Relaxed structures: TlInSe2

In TlInSe2, every In atom was replaced by Sc, Ga or Y. Each began in the structure of TlInSe2, and the atoms and the lattice relaxed within its symmetry.

TlInSe2 (I4/mcm), relaxed in vdW-DF2 (SIESTA):
{"group": "I4/mcm", "cell": {"a": 8.508, "c": 7.253}, "sites": [["In", "4b", 0, 0.5, 0.25], ["Se", "8h", 0.1709, 0.3291, 0], ["Tl", "4a", 0, 0, 0.25]]}

TlScSe2 (I4/mcm), unstable to distortion according to a learned potential, relaxed in PBEsol (VASP):
{"group": "I4/mcm", "cell": {"a": 7.903, "c": 6.913}, "sites": [["Sc", "4b", 0, 0.5, 0.25], ["Se", "8h", 0.1712, 0.3288, 0], ["Tl", "4a", 0, 0, 0.25]]}

TlScSe2 (I4/mcm), unstable to distortion according to a learned potential, relaxed in vdW-DF2 (SIESTA):
{"group": "I4/mcm", "cell": {"a": 8.474, "c": 7.152}, "sites": [["Sc", "4b", 0, 0.5, 0.25], ["Se", "8h", 0.1613, 0.3387, 0], ["Tl", "4a", 0, 0, 0.25]]}

TlGaSe2 (I4/mcm), relaxed in vdW-DF2 (SIESTA):
{"group": "I4/mcm", "cell": {"a": 8.44, "c": 6.822}, "sites": [["Ga", "4b", 0, 0.5, 0.25], ["Se", "8h", 0.1595, 0.3405, 0.5], ["Tl", "4a", 0, 0, 0.25]]}

TlYSe2 (I4/mcm), unstable to distortion according to a learned potential, relaxed in PBEsol (VASP):
{"group": "I4/mcm", "cell": {"a": 7.732, "c": 7.398}, "sites": [["Se", "8h", 0.1866, 0.3134, 0], ["Tl", "4a", 0, 0, 0.25], ["Y", "4b", 0, 0.5, 0.25]]}

TlYSe2 (I4/mcm), unstable to distortion according to a learned potential, relaxed in vdW-DF2 (SIESTA):
{"group": "I4/mcm", "cell": {"a": 8.413, "c": 7.623}, "sites": [["Se", "8h", 0.1727, 0.3273, 0], ["Tl", "4a", 0, 0, 0.25], ["Y", "4b", 0, 0.5, 0.25]]}

TlGaSe2 (I4/mcm), held on the lattice of TlInSe2, relaxed in vdW-DF2 (SIESTA):
{"group": "I4/mcm", "cell": {"a": 8.508, "c": 7.253}, "sites": [["Ga", "4b", 0, 0.5, 0.25], ["Se", "8h", 0.1558, 0.3442, 0], ["Tl", "4a", 0, 0, 0.25]]}
